Relaxed structures from a DFT study of interstitial Ti in Ga2O3 (R-3c)

They can include metastable forms and reference structures, such as a clean host or a free molecule. Learned potentials proposed many of the starting structures, and made any amorphous part.

A periodic cell (Ga76O114Ti, charge +3, atomic moments summing to 0.9 μB), relaxed in r2SCAN:
191
Lattice="7.4783 10.0743 4.4812 12.4638 -1.4392 -4.4812 -4.9855 11.5135 -4.4812" pbc="T T T"
O 8.24 8.486 -7.849
O 5.733 10.24 -7.827
O 8.308 11.571 -7.836
Ga 7.465 9.986 -7.035
Ga 7.468 12.928 -6.702
Ga 7.471 7.181 -6.42
Ga 4.906 11.47 -6.398
Ga 10.032 11.454 -6.399
O 9.213 4.452 -5.593
O 6.494 5.76 -5.592
O 11.459 5.788 -5.604
O 4.231 7.067 -5.59
O 9.202 7.07 -5.605
O 1.727 8.772 -5.601
O 6.716 8.793 -5.602
O 11.693 8.777 -5.614
O 3.99 10.049 -5.59
O 8.952 10.08 -5.612
O 1.749 11.387 -5.614
O 11.726 11.383 -5.593
O 6.699 11.512 -5.592
O 9.088 12.979 -5.598
O 4.246 13.093 -5.619
O 11.455 14.36 -5.603
O 9.242 15.651 -5.584
O 6.615 14.264 -5.542
Ga 7.472 4.32 -4.778
Ga 12.446 4.378 -4.838
Ga -0.009 8.649 -4.785
Ga 4.979 8.624 -4.756
Ga 9.97 8.625 -4.774
Ga 12.479 12.945 -4.76
Ga 2.485 12.952 -4.776
Ga 9.981 17.289 -4.756
Ga 12.462 1.44 -4.633
Ga 7.473 12.942 -4.3
Ga 4.992 5.763 -4.177
Ga 9.96 5.765 -4.196
Ga 7.49 10.021 -4.155
Ga -2.496 10.063 -4.199
Ga 2.482 10.075 -4.181
Ga 12.462 10.07 -4.184
Ga 4.951 14.39 -4.16
Ga 12.462 18.705 -4.183
Ga 10.015 14.426 -4.139
O 8.489 0.017 -3.359
O 10.856 1.405 -3.353
O 8.207 3.004 -3.371
O 5.967 4.324 -3.358
O 10.974 4.294 -3.37
O 3.25 5.637 -3.353
O 13.217 5.649 -3.405
O 5.75 7.334 -3.358
O 10.723 7.324 -3.363
O -1.516 8.638 -3.368
O 3.477 8.644 -3.356
O 8.468 8.609 -3.359
O 13.444 8.639 -3.365
O 0.746 9.95 -3.371
O 10.718 9.942 -3.375
O 5.746 9.97 -3.374
O 3.246 11.647 -3.373
O 13.208 11.642 -3.355
O -1.773 11.657 -3.356
O 0.973 12.947 -3.361
O 10.923 12.938 -3.378
O 3.228 14.258 -3.365
O 13.201 14.265 -3.362
O 5.765 15.938 -3.378
O 10.739 15.987 -3.351
O 15.698 15.96 -3.361
O 8.46 17.272 -3.375
O 10.729 18.59 -3.354
O 13.238 2.836 -3.345
O 8.243 5.612 -3.347
O 0.75 7.336 -3.349
O -1.763 14.226 -3.349
O 13.445 17.284 -3.345
O 8.213 11.567 -3.246
O 5.918 12.99 -3.226
O 8.308 14.274 -3.247
Ga 9.892 2.916 -2.558
Ga 15.047 2.885 -2.562
Ga 4.997 2.881 -2.54
Ga -2.509 7.207 -2.549
Ga 2.491 7.21 -2.541
Ga 7.483 7.181 -2.523
Ga 12.457 7.225 -2.537
Ga 0.008 11.506 -2.54
Ga 4.951 11.494 -2.498
Ga 9.996 11.493 -2.502
Ga 14.944 11.508 -2.535
Ga 2.479 15.827 -2.529
Ga 12.469 15.841 -2.522
Ga 7.482 15.861 -2.506
Ga 9.956 20.146 -2.54
Ga 4.996 -0.002 -1.951
Ga 2.52 4.326 -1.974
Ti 12.505 4.375 -1.961
Ga 14.947 8.626 -1.951
Ga -0.007 8.653 -1.958
Ga 17.421 12.972 -1.974
Ga 7.467 4.324 -1.939
Ga 4.983 8.619 -1.94
Ga 9.975 8.623 -1.937
Ga 2.48 12.948 -1.942
Ga 12.472 12.958 -1.941
Ga 0.005 17.271 -1.934
Ga 4.976 17.273 -1.943
Ga 9.973 17.285 -1.929
Ga 7.472 12.946 -1.692
O 1.557 2.827 -1.22
O -0.735 4.254 -1.224
O 4.256 1.568 -1.118
O 6.504 2.882 -1.12
O 4.227 4.18 -1.102
O 9.252 4.164 -1.128
O 1.728 5.854 -1.103
O 6.723 5.879 -1.11
O 11.673 5.945 -1.119
O 16.689 5.875 -1.115
O 3.996 7.184 -1.121
O 8.981 7.194 -1.11
O 13.971 7.18 -1.131
O 1.731 8.502 -1.132
O 6.719 8.492 -1.124
O 11.714 8.525 -1.122
O 16.678 8.479 -1.115
O 4.222 10.19 -1.12
O 9.231 10.189 -1.107
O 14.216 10.202 -1.115
O 1.505 11.509 -1.122
O 6.481 11.486 -1.068
O 11.491 11.518 -1.121
O 16.501 11.523 -1.097
O 4.204 12.81 -1.104
O 9.236 12.82 -1.077
O 14.208 12.821 -1.124
O 1.735 14.521 -1.116
O 6.709 14.542 -1.076
O 11.713 14.526 -1.128
O 3.993 15.834 -1.129
O 8.99 15.854 -1.107
O 1.728 17.135 -1.113
O 6.715 17.148 -1.123
O 4.22 18.845 -1.123
O 6.486 20.166 -1.115
Ga 2.543 1.425 -0.324
Ga 4.987 5.753 -0.293
Ga 9.967 5.766 -0.281
Ga 7.491 10.034 -0.298
Ga 17.414 10.034 -0.323
Ga 2.479 10.072 -0.299
Ga 12.473 10.078 -0.298
Ga 4.943 14.397 -0.304
Ga 9.992 14.42 -0.302
Ga 2.485 18.701 -0.297
Ga 4.994 2.873 0.293
Ga 2.499 7.216 0.273
Ga 7.475 7.181 0.305
Ga 12.458 7.208 0.295
Ga 4.958 11.482 0.31
Ga 10.005 11.505 0.308
Ga 14.944 11.51 0.281
Ga 2.479 15.834 0.301
Ga 7.462 15.865 0.305
O 5.72 4.44 1.136
O 8.463 5.738 1.117
O 3.466 5.774 1.121
O 5.739 7.054 1.126
O 10.728 7.061 1.134
O 3.245 8.767 1.116
O 8.234 8.754 1.13
O 13.222 8.768 1.115
O 5.961 10.05 1.119
O 10.958 10.072 1.136
O 3.239 11.378 1.136
O 8.243 11.361 1.086
O 13.221 11.383 1.116
O 5.714 13.085 1.085
O 10.744 13.091 1.115
O 3.459 14.39 1.127
O 8.47 14.41 1.084
O 5.721 15.714 1.114
Ga 7.476 12.951 1.711
Ga 4.978 8.619 1.943
Ga 9.974 8.63 1.946
Ga 7.47 10.044 2.511
O 6.653 11.63 3.259
O 6.488 8.635 3.378
O 9.186 9.967 3.384

A periodic cell (Ga32O48Ti, charge +4), relaxed in r2SCAN:
81
Lattice="-4.9855 -8.6352 0 -9.971 0 0 -4.9855 -2.8784 -8.9624" pbc="T T T"
Ga -12.521 -10.055 -8.788
Ga -15.021 -8.608 -8.593
Ga -10.019 -8.593 -8.648
Ga -12.524 -4.286 -8.635
Ga -7.534 -4.306 -8.647
O -9.079 -10.064 -7.88
O -16.77 -8.762 -7.895
O -14.219 -7.049 -7.876
O -9.284 -7.008 -7.889
O -6.522 -5.734 -7.897
O -9.28 -4.382 -7.871
O -11.54 -5.735 -7.838
O -14.263 -4.42 -7.836
O -11.767 -2.71 -7.837
O -14.074 -10.003 -7.703
O -11.698 -8.731 -7.721
O -6.812 -2.792 -7.709
Ga -7.535 -7.166 -7.248
Ga -12.512 -7.152 -6.993
Ga -10.058 -2.871 -6.986
Ga -5.028 -2.861 -6.99
Ga -17.515 -10.059 -6.449
Ga -14.986 -5.723 -6.445
Ga -10.05 -5.721 -6.441
Ga -12.533 -10.06 -6.187
O -8.37 -8.481 -5.716
O -15.948 -7.226 -5.729
O -8.268 -5.785 -5.709
O -15.814 -10.163 -5.554
O -13.27 -8.462 -5.55
O -10.982 -7.157 -5.558
O -13.27 -5.871 -5.58
O -10.792 -4.166 -5.586
O -5.779 -4.203 -5.553
O -13.52 -2.826 -5.595
O -10.786 -10.22 -5.54
O -8.559 -2.861 -5.527
Ga -15.006 -8.612 -4.779
Ga -10.05 -8.638 -4.798
Ga -12.547 -4.266 -4.828
Ga -7.519 -4.272 -4.796
Ga -7.525 -7.165 -4.652
Ga -12.543 -7.198 -4.193
Ga -10.049 -2.844 -4.183
Ga -5.038 -2.846 -4.161
O -6.699 -8.532 -3.369
O -9.145 -7.178 -3.356
O -6.774 -5.747 -3.357
O -11.744 -5.64 -3.357
O -4.021 -4.268 -3.357
O -11.51 -8.6 -3.344
O -14.287 -7.319 -3.332
O -9.06 -4.333 -3.32
O -11.759 -3.03 -3.346
O -6.793 -3.027 -3.345
O -9.307 -1.268 -3.344
O -4.287 -1.233 -3.332
Ga -4.969 -5.696 -2.569
Ga -2.544 -1.482 -2.571
Ti -10.118 -5.686 -2.538
Ga -7.546 -1.417 -2.534
Ga -7.52 -7.168 -2.232
Ga -10.1 -8.681 -1.896
Ga -14.94 -8.646 -1.899
Ga -12.563 -4.244 -1.908
Ga -7.506 -4.208 -1.885
O -13.238 -8.742 -1.115
O -8.307 -8.569 -1.117
O -5.926 -7.123 -1.109
O -10.739 -7.03 -1.126
O -8.397 -5.785 -1.119
O -13.509 -5.739 -1.139
O -5.779 -4.465 -1.137
O -10.771 -4.442 -1.123
O -8.32 -2.7 -1.124
O -3.321 -2.665 -1.118
O -6.057 -1.455 -1.114
O -11.047 -1.391 -1.143
Ga -12.519 -7.178 -0.296
Ga -5.062 -2.853 -0.284
Ga -10.026 -2.826 -0.292

A periodic cell (Ga32O48Ti, charge +4), relaxed in HSE06:
81
Lattice="-4.9855 -8.6352 0 -9.971 0 0 -4.9855 -2.8784 -8.9624" pbc="T T T"
Ga -12.461 -10.015 -8.79
Ga -7.482 -4.262 -8.665
Ga -14.998 -8.569 -8.647
Ga -9.952 -8.573 -8.648
Ga -12.461 -4.224 -8.613
O -9.023 -10.043 -7.891
O -16.734 -8.717 -7.907
O -14.182 -7.024 -7.884
O -9.246 -6.97 -7.918
O -11.495 -5.69 -7.855
O -6.485 -5.692 -7.896
O -14.21 -4.394 -7.863
O -9.225 -4.336 -7.888
O -11.703 -2.659 -7.848
O -14.019 -9.947 -7.733
O -11.637 -8.683 -7.739
O -6.753 -2.748 -7.72
Ga -7.499 -7.128 -7.263
Ga -12.471 -7.111 -7.002
Ga -9.992 -2.814 -6.996
Ga -4.971 -2.833 -7.001
Ga -17.455 -10.029 -6.453
Ga -10.008 -5.678 -6.455
Ga -14.941 -5.692 -6.45
Ga -12.466 -10.008 -6.191
O -8.315 -8.45 -5.731
O -15.906 -7.183 -5.717
O -8.221 -5.768 -5.735
O -15.747 -10.12 -5.565
O -13.206 -8.422 -5.552
O -10.926 -7.11 -5.572
O -13.228 -5.83 -5.606
O -5.741 -4.164 -5.57
O -10.725 -4.119 -5.607
O -13.455 -2.811 -5.608
O -10.723 -10.173 -5.544
O -8.492 -2.808 -5.547
Ga -7.489 -4.246 -4.853
Ga -14.944 -8.573 -4.795
Ga -9.99 -8.584 -4.798
Ga -12.468 -4.251 -4.813
Ga -7.491 -7.138 -4.658
Ga -12.477 -7.119 -4.196
Ga -9.983 -2.819 -4.185
Ga -4.969 -2.807 -4.188
O -11.447 -8.535 -3.362
O -6.642 -8.5 -3.367
O -9.073 -7.161 -3.361
O -6.719 -5.697 -3.354
O -11.764 -5.557 -3.369
O -4.005 -4.222 -3.359
O -11.696 -2.975 -3.368
O -14.232 -7.297 -3.344
O -8.96 -4.284 -3.346
O -6.741 -2.973 -3.347
O -9.229 -1.244 -3.342
O -4.236 -1.205 -3.336
Ga -10.075 -5.668 -2.586
Ga -4.904 -5.678 -2.598
Ga -2.496 -1.46 -2.582
Ga -7.466 -1.316 -2.568
Ga -7.474 -7.147 -2.248
Ga -14.895 -8.621 -1.913
Ga -10.034 -8.613 -1.909
Ga -12.479 -4.249 -1.949
Ti -7.489 -4.151 -1.941
O -10.693 -6.983 -1.152
O -5.801 -4.391 -1.167
O -13.188 -8.728 -1.121
O -8.246 -8.532 -1.116
O -5.878 -7.086 -1.128
O -13.5 -5.705 -1.138
O -8.288 -5.739 -1.135
O -10.711 -4.407 -1.139
O -8.26 -2.743 -1.129
O -3.26 -2.652 -1.136
O -10.988 -1.362 -1.148
O -6.01 -1.404 -1.133
Ga -12.464 -7.136 -0.321
Ga -10.012 -2.812 -0.289
Ga -4.994 -2.793 -0.297

A periodic cell (Ga32O48Ti, charge +3, net moment 1 μB), relaxed in HSE06:
81
Lattice="-4.9855 -8.6352 0 -9.971 0 0 -4.9855 -2.8784 -8.9624" pbc="T T T"
Ga -9.985 -8.658 -8.686
Ga -12.493 -4.306 -8.686
Ga -7.47 -4.309 -8.686
Ga -14.968 -8.635 -8.421
O -9.163 -7.074 -7.95
O -11.535 -5.809 -7.95
O -9.25 -4.385 -7.949
O -13.962 -10.073 -7.788
O -8.999 -10.068 -7.838
O -16.716 -8.787 -7.787
O -11.692 -8.75 -7.807
O -14.227 -7.044 -7.786
O -6.533 -5.741 -7.808
O -14.207 -4.453 -7.838
O -11.722 -2.777 -7.808
O -6.742 -2.749 -7.837
Ga -12.49 -7.205 -7.022
Ga -7.476 -7.206 -7.023
Ga -9.982 -2.861 -7.023
Ga -4.997 -2.88 -7.045
Ga -9.983 -5.756 -6.887
Ga -17.47 -10.07 -6.411
Ga -12.476 -10.087 -6.411
Ga -14.959 -5.753 -6.411
O -15.721 -10.229 -5.591
O -10.756 -10.242 -5.602
O -13.216 -8.497 -5.591
O -8.248 -8.476 -5.577
O -15.969 -7.19 -5.59
O -10.85 -7.162 -5.603
O -13.201 -5.905 -5.577
O -8.333 -5.81 -5.605
O -10.766 -4.309 -5.604
O -5.715 -4.19 -5.601
O -8.499 -2.898 -5.577
O -13.477 -2.847 -5.601
Ga -9.981 -8.733 -4.806
Ga -14.968 -8.637 -4.776
Ga -12.56 -4.274 -4.805
Ga -7.409 -4.269 -4.805
Ti -9.983 -5.758 -4.478
Ga -12.557 -7.247 -4.152
Ga -7.406 -7.243 -4.152
Ga -4.997 -2.88 -4.18
Ga -9.985 -2.784 -4.151
O -6.488 -8.67 -3.356
O -11.466 -8.619 -3.381
O -14.25 -7.326 -3.356
O -9.2 -7.208 -3.352
O -11.633 -5.707 -3.352
O -6.764 -5.612 -3.379
O -9.115 -4.354 -3.353
O -3.997 -4.327 -3.367
O -11.717 -3.041 -3.38
O -6.749 -3.02 -3.366
O -9.209 -1.275 -3.355
O -4.245 -1.288 -3.366
Ga -5.007 -5.763 -2.546
Ga -7.49 -1.43 -2.545
Ga -2.495 -1.446 -2.545
Ga -9.982 -5.76 -2.069
Ga -9.984 -8.656 -1.933
Ga -14.968 -8.637 -1.912
Ga -12.49 -4.311 -1.934
Ga -7.475 -4.311 -1.934
O -5.739 -4.472 -1.17
O -3.25 -2.729 -1.17
O -6.004 -1.444 -1.169
O -13.223 -8.768 -1.119
O -8.244 -8.74 -1.148
O -5.759 -7.064 -1.119
O -13.433 -5.775 -1.148
O -8.273 -2.766 -1.149
O -10.967 -1.448 -1.118
O -10.715 -7.131 -1.008
O -8.43 -5.707 -1.006
O -10.803 -4.442 -1.006
Ga -4.998 -2.882 -0.534
Ga -12.496 -7.207 -0.271
Ga -7.472 -7.211 -0.271
Ga -9.981 -2.858 -0.271

A periodic cell (Ga32O48Ti, charge +2), relaxed in HSE06:
81
Lattice="-4.9855 -8.6352 0 -9.971 0 0 -4.9855 -2.8784 -8.9624" pbc="T T T"
Ga -9.984 -8.649 -8.683
Ga -12.486 -4.312 -8.682
Ga -7.479 -4.313 -8.683
Ga -14.968 -8.633 -8.384
O -8.998 -10.081 -7.86
O -9.192 -7.066 -7.911
O -11.513 -5.788 -7.911
O -14.217 -4.448 -7.858
O -9.241 -4.413 -7.909
O -6.733 -2.742 -7.858
O -13.957 -10.069 -7.808
O -16.715 -8.794 -7.806
O -11.686 -8.737 -7.792
O -14.232 -7.041 -7.805
O -6.547 -5.745 -7.795
O -11.712 -2.788 -7.794
Ga -12.493 -7.179 -7.024
Ga -7.497 -7.222 -7.024
Ga -9.957 -2.871 -7.024
Ga -4.997 -2.879 -7.046
Ga -9.982 -5.756 -6.75
Ga -17.461 -10.105 -6.425
Ga -12.45 -10.062 -6.425
Ga -14.993 -5.744 -6.425
O -15.713 -10.219 -5.603
O -10.733 -10.219 -5.611
O -13.229 -8.495 -5.602
O -8.223 -8.52 -5.646
O -15.964 -7.203 -5.602
O -10.875 -7.142 -5.552
O -13.252 -5.905 -5.646
O -8.337 -5.839 -5.558
O -10.737 -4.297 -5.554
O -5.746 -4.181 -5.61
O -13.47 -2.879 -5.61
O -8.474 -2.853 -5.644
Ga -9.936 -8.709 -4.81
Ga -14.968 -8.637 -4.772
Ga -12.563 -4.324 -4.81
Ga -7.45 -4.242 -4.811
Ti -9.983 -5.758 -4.258
Ga -12.563 -7.258 -4.181
Ga -7.393 -7.243 -4.181
Ga -4.997 -2.879 -4.186
Ga -9.991 -2.773 -4.18
O -9.161 -7.403 -3.466
O -11.821 -5.643 -3.467
O -8.966 -4.225 -3.467
O -6.485 -8.674 -3.362
O -11.486 -8.621 -3.366
O -14.255 -7.327 -3.362
O -6.753 -5.627 -3.366
O -4.037 -4.313 -3.366
O -11.71 -3.023 -3.365
O -6.718 -2.991 -3.364
O -9.207 -1.27 -3.361
O -4.237 -1.329 -3.364
Ga -5.008 -5.758 -2.545
Ga -2.498 -1.45 -2.545
Ga -7.485 -1.431 -2.545
Ga -9.981 -8.669 -1.964
Ga -9.983 -5.762 -1.985
Ga -12.502 -4.309 -1.964
Ga -7.467 -4.302 -1.965
Ga -14.968 -8.637 -1.922
O -5.741 -4.463 -1.151
O -3.257 -2.736 -1.15
O -13.226 -8.771 -1.117
O -8.248 -8.746 -1.145
O -5.756 -7.065 -1.117
O -13.437 -5.77 -1.144
O -8.267 -2.766 -1.145
O -10.968 -1.444 -1.117
O -5.996 -1.447 -1.149
O -10.719 -7.165 -0.992
O -8.401 -5.693 -0.99
O -10.83 -4.424 -0.99
Ga -4.997 -2.882 -0.464
Ga -12.499 -7.21 -0.281
Ga -7.469 -7.212 -0.281
Ga -9.982 -2.855 -0.281

A periodic cell (Ga32O48Ti, charge +1, net moment 1 μB), relaxed in HSE06:
81
Lattice="-4.9855 -8.6352 0 -9.971 0 0 -4.9855 -2.8784 -8.9624" pbc="T T T"
Ga -9.982 -8.647 -8.688
Ga -12.487 -4.312 -8.688
Ga -7.478 -4.316 -8.688
Ga -14.969 -8.632 -8.374
O -9.004 -10.084 -7.865
O -9.198 -7.065 -7.922
O -11.513 -5.785 -7.921
O -14.22 -4.444 -7.861
O -9.24 -4.417 -7.921
O -6.728 -2.745 -7.863
O -13.956 -10.072 -7.793
O -16.72 -8.791 -7.796
O -11.676 -8.741 -7.78
O -14.227 -7.039 -7.791
O -6.549 -5.739 -7.786
O -11.723 -2.792 -7.786
Ga -12.481 -7.177 -7.013
Ga -7.507 -7.216 -7.013
Ga -9.963 -2.881 -7.016
Ga -4.998 -2.879 -7.045
Ga -9.987 -5.751 -6.747
Ga -17.458 -10.111 -6.425
Ga -12.448 -10.055 -6.421
Ga -14.998 -5.745 -6.422
O -8.219 -8.538 -5.668
O -13.261 -5.901 -5.667
O -8.462 -2.85 -5.667
O -15.71 -10.207 -5.598
O -10.73 -10.217 -5.612
O -13.224 -8.493 -5.592
O -15.962 -7.2 -5.593
O -10.882 -7.149 -5.577
O -8.325 -5.864 -5.589
O -10.737 -4.264 -5.595
O -5.757 -4.181 -5.611
O -13.474 -2.884 -5.615
Ga -9.928 -8.703 -4.817
Ga -14.964 -8.628 -4.768
Ga -12.557 -4.327 -4.825
Ga -7.469 -4.249 -4.815
Ga -12.55 -7.236 -4.174
Ga -7.409 -7.246 -4.174
Ti -9.983 -5.751 -4.234
Ga -5.003 -2.883 -4.183
Ga -9.984 -2.769 -4.184
O -9.137 -7.505 -3.487
O -11.907 -5.593 -3.494
O -8.916 -4.157 -3.485
O -6.478 -8.678 -3.36
O -11.492 -8.611 -3.36
O -14.255 -7.32 -3.36
O -6.763 -5.633 -3.362
O -4.066 -4.303 -3.36
O -11.7 -3.016 -3.367
O -6.706 -2.976 -3.362
O -4.232 -1.364 -3.359
O -9.201 -1.258 -3.361
Ga -5.015 -5.75 -2.55
Ga -2.5 -1.457 -2.551
Ga -7.478 -1.429 -2.55
Ga -9.969 -8.649 -1.987
Ga -9.969 -5.788 -1.968
Ga -12.481 -4.332 -1.984
Ga -7.499 -4.304 -1.983
Ga -14.968 -8.636 -1.925
O -5.76 -4.465 -1.154
O -3.245 -2.751 -1.153
O -5.989 -1.437 -1.153
O -13.228 -8.768 -1.117
O -8.239 -8.751 -1.141
O -5.758 -7.066 -1.12
O -13.441 -5.773 -1.138
O -8.269 -2.757 -1.139
O -10.964 -1.445 -1.115
O -10.711 -7.195 -0.931
O -8.384 -5.681 -0.928
O -10.841 -4.428 -0.939
Ga -4.995 -2.885 -0.482
Ga -12.498 -7.212 -0.275
Ga -7.466 -7.214 -0.273
Ga -9.986 -2.859 -0.276

A periodic cell (Ga32O48Ti), relaxed in HSE06:
81
Lattice="-4.9855 -8.6352 0 -9.971 0 0 -4.9855 -2.8784 -8.9624" pbc="T T T"
Ga -14.967 -8.657 -8.672
Ga -9.957 -8.647 -8.647
Ga -12.521 -4.323 -8.647
Ga -7.507 -4.3 -8.618
O -11.712 -8.744 -7.907
O -9.245 -7.062 -7.931
O -11.521 -5.748 -7.882
O -9.256 -4.42 -7.898
O -11.693 -2.752 -7.868
O -13.969 -10.066 -7.846
O -8.961 -10.065 -7.834
O -16.676 -8.752 -7.821
O -14.247 -7.087 -7.829
O -6.532 -5.768 -7.843
O -14.237 -4.432 -7.765
O -6.717 -2.77 -7.745
Ga -12.5 -7.2 -7.06
Ga -7.532 -7.182 -7.049
Ga -9.971 -2.855 -7.038
Ga -4.958 -2.852 -6.979
Ga -17.406 -10.027 -6.455
Ga -10.041 -5.721 -6.547
Ga -12.44 -10.083 -6.421
Ga -14.985 -5.789 -6.415
O -8.346 -5.902 -5.75
O -10.658 -10.074 -5.679
O -10.973 -7.164 -5.699
O -13.221 -5.924 -5.65
O -10.754 -4.163 -5.668
O -13.379 -2.823 -5.66
O -15.705 -10.171 -5.595
O -13.194 -8.533 -5.645
O -8.209 -8.459 -5.642
O -8.509 -2.849 -5.633
O -15.926 -7.211 -5.547
O -5.842 -4.349 -5.502
Ga -12.436 -4.337 -4.861
Ga -14.902 -8.638 -4.762
Ga -9.942 -8.449 -4.839
Ga -7.801 -4.373 -4.827
Ga -7.451 -7.26 -4.181
Ga -12.383 -7.208 -4.237
Ga -10.044 -2.823 -4.174
Ga -4.7 -2.39 -4.192
O -7.112 -5.585 -3.466
Ti -5.569 -4.405 -3.517
O -8.952 -9.582 -3.372
O -11.402 -8.673 -3.423
O -9.214 -7.245 -3.413
O -11.612 -5.714 -3.416
O -13.615 -4.487 -3.443
O -9.207 -4.289 -3.383
O -6.404 -8.596 -3.3
O -13.983 -7.578 -3.349
O -7.071 -3.099 -3.27
O -11.696 -2.927 -3.335
O -9.206 -1.361 -3.322
Ga -9.987 -5.769 -2.558
Ga -7.433 -1.42 -2.559
Ga -2.404 -1.404 -2.457
Ga -4.74 -6.193 -2.368
Ga -9.922 -8.601 -1.96
Ga -12.432 -4.316 -1.988
Ga -14.906 -8.802 -1.897
Ga -7.678 -4.259 -1.851
O -5.839 -4.346 -1.217
O -3.258 -2.746 -1.155
O -5.951 -1.421 -1.2
O -13.185 -8.799 -1.091
O -8.202 -8.738 -1.061
O -10.714 -7.09 -1.116
O -13.371 -5.791 -1.054
O -8.492 -5.77 -1.103
O -10.758 -4.471 -1.102
O -5.675 -7.22 -0.989
O -8.337 -2.72 -1.004
O -10.968 -1.464 -1.044
Ga -5.011 -2.868 -0.397
Ga -12.421 -7.234 -0.268
Ga -7.465 -7.184 -0.272
Ga -10.042 -2.922 -0.238

A periodic cell (Ga32O48Ti, charge +4), relaxed in DD-RSH-CAM:
81
Lattice="-4.9855 -8.6352 0 -9.971 0 0 -4.9855 -2.8784 -8.9624" pbc="T T T"
Ga -12.461 -10.012 -8.794
Ga -15.001 -8.572 -8.651
Ga -9.956 -8.569 -8.652
Ga -7.477 -4.261 -8.671
Ga -12.459 -4.223 -8.614
O -9.025 -10.037 -7.887
O -16.735 -8.716 -7.907
O -14.188 -7.026 -7.88
O -9.245 -6.969 -7.921
O -11.49 -5.686 -7.851
O -6.485 -5.694 -7.9
O -14.21 -4.397 -7.862
O -9.219 -4.338 -7.886
O -11.706 -2.657 -7.843
O -14.017 -9.952 -7.741
O -11.643 -8.684 -7.746
O -6.75 -2.741 -7.729
Ga -7.5 -7.126 -7.265
Ga -12.471 -7.11 -7.003
Ga -9.991 -2.814 -6.996
Ga -4.97 -2.833 -7.002
Ga -17.455 -10.028 -6.452
Ga -14.942 -5.693 -6.45
Ga -10.009 -5.679 -6.454
Ga -12.466 -10.008 -6.192
O -8.311 -8.45 -5.723
O -15.911 -7.177 -5.708
O -8.224 -5.774 -5.729
O -15.742 -10.116 -5.567
O -13.204 -8.423 -5.551
O -10.926 -7.116 -5.574
O -13.226 -5.832 -5.609
O -5.747 -4.162 -5.573
O -10.723 -4.116 -5.607
O -13.457 -2.814 -5.611
O -10.726 -10.175 -5.54
O -8.491 -2.806 -5.546
Ga -7.494 -4.247 -4.851
Ga -14.942 -8.567 -4.79
Ga -9.988 -8.589 -4.793
Ga -12.466 -4.252 -4.81
Ga -7.494 -7.139 -4.656
Ga -12.472 -7.12 -4.2
Ga -9.984 -2.813 -4.188
Ga -4.969 -2.812 -4.191
O -11.446 -8.539 -3.36
O -6.649 -8.494 -3.362
O -9.066 -7.159 -3.355
O -11.757 -5.557 -3.37
O -4.005 -4.23 -3.362
O -11.7 -2.971 -3.37
O -14.226 -7.295 -3.345
O -6.719 -5.704 -3.347
O -8.963 -4.28 -3.345
O -6.742 -2.975 -3.344
O -9.229 -1.238 -3.341
O -4.238 -1.209 -3.337
Ga -10.07 -5.668 -2.579
Ga -4.905 -5.682 -2.595
Ga -2.498 -1.457 -2.578
Ga -7.466 -1.317 -2.56
Ga -7.474 -7.146 -2.248
Ga -12.479 -4.248 -1.957
Ti -7.485 -4.162 -1.953
Ga -14.9 -8.621 -1.917
Ga -10.031 -8.609 -1.913
O -10.701 -6.984 -1.15
O -5.8 -4.382 -1.165
O -13.194 -8.73 -1.12
O -8.243 -8.523 -1.121
O -5.885 -7.09 -1.133
O -13.504 -5.704 -1.14
O -8.283 -5.743 -1.142
O -10.715 -4.411 -1.139
O -8.256 -2.751 -1.129
O -3.258 -2.65 -1.139
O -10.985 -1.366 -1.148
O -6.008 -1.395 -1.129
Ga -12.47 -7.136 -0.314
Ga -10.01 -2.819 -0.286
Ga -4.992 -2.787 -0.293

A periodic cell (Ga32O48Ti, charge +3, net moment 1 μB), relaxed in DD-RSH-CAM:
81
Lattice="-4.9855 -8.6352 0 -9.971 0 0 -4.9855 -2.8784 -8.9624" pbc="T T T"
Ga -9.985 -8.658 -8.69
Ga -12.493 -4.306 -8.69
Ga -7.471 -4.309 -8.689
Ga -14.968 -8.635 -8.425
O -9.167 -7.074 -7.945
O -11.532 -5.806 -7.945
O -9.249 -4.389 -7.943
O -13.962 -10.07 -7.786
O -8.997 -10.069 -7.84
O -16.713 -8.788 -7.784
O -11.694 -8.748 -7.809
O -14.229 -7.046 -7.785
O -6.534 -5.744 -7.81
O -14.208 -4.453 -7.839
O -11.719 -2.776 -7.81
O -6.742 -2.747 -7.839
Ga -12.493 -7.203 -7.019
Ga -7.477 -7.208 -7.019
Ga -9.979 -2.859 -7.02
Ga -4.997 -2.879 -7.041
Ga -9.983 -5.756 -6.89
Ga -17.469 -10.072 -6.417
Ga -12.475 -10.085 -6.417
Ga -14.961 -5.754 -6.417
O -15.72 -10.229 -5.589
O -10.755 -10.24 -5.603
O -13.216 -8.496 -5.589
O -8.248 -8.478 -5.576
O -15.971 -7.19 -5.588
O -10.847 -7.157 -5.603
O -13.204 -5.904 -5.576
O -8.339 -5.809 -5.604
O -10.763 -4.314 -5.604
O -5.717 -4.19 -5.602
O -8.497 -2.896 -5.575
O -13.476 -2.849 -5.602
Ga -9.981 -8.733 -4.802
Ga -14.968 -8.637 -4.769
Ga -12.56 -4.274 -4.801
Ga -7.409 -4.269 -4.801
Ti -9.983 -5.758 -4.478
Ga -12.557 -7.248 -4.156
Ga -7.406 -7.242 -4.156
Ga -4.997 -2.88 -4.188
Ga -9.985 -2.784 -4.155
O -6.489 -8.667 -3.355
O -11.468 -8.62 -3.382
O -14.248 -7.326 -3.354
O -9.203 -7.203 -3.352
O -11.627 -5.707 -3.352
O -6.762 -5.612 -3.38
O -9.118 -4.359 -3.354
O -3.995 -4.326 -3.368
O -11.718 -3.038 -3.38
O -6.75 -3.021 -3.367
O -9.21 -1.277 -3.354
O -4.246 -1.287 -3.367
Ga -5.005 -5.763 -2.54
Ga -7.49 -1.431 -2.539
Ga -2.497 -1.445 -2.539
Ga -9.982 -5.76 -2.066
Ga -9.986 -8.657 -1.937
Ga -14.969 -8.638 -1.915
Ga -12.489 -4.308 -1.937
Ga -7.473 -4.314 -1.938
O -5.737 -4.47 -1.172
O -3.253 -2.729 -1.172
O -6.003 -1.447 -1.17
O -13.223 -8.769 -1.117
O -8.247 -8.74 -1.147
O -5.757 -7.064 -1.117
O -13.432 -5.772 -1.146
O -8.271 -2.769 -1.147
O -10.968 -1.448 -1.116
O -10.717 -7.128 -1.014
O -8.433 -5.711 -1.011
O -10.798 -4.443 -1.011
Ga -4.998 -2.882 -0.53
Ga -12.495 -7.207 -0.267
Ga -7.472 -7.21 -0.267
Ga -9.981 -2.858 -0.267
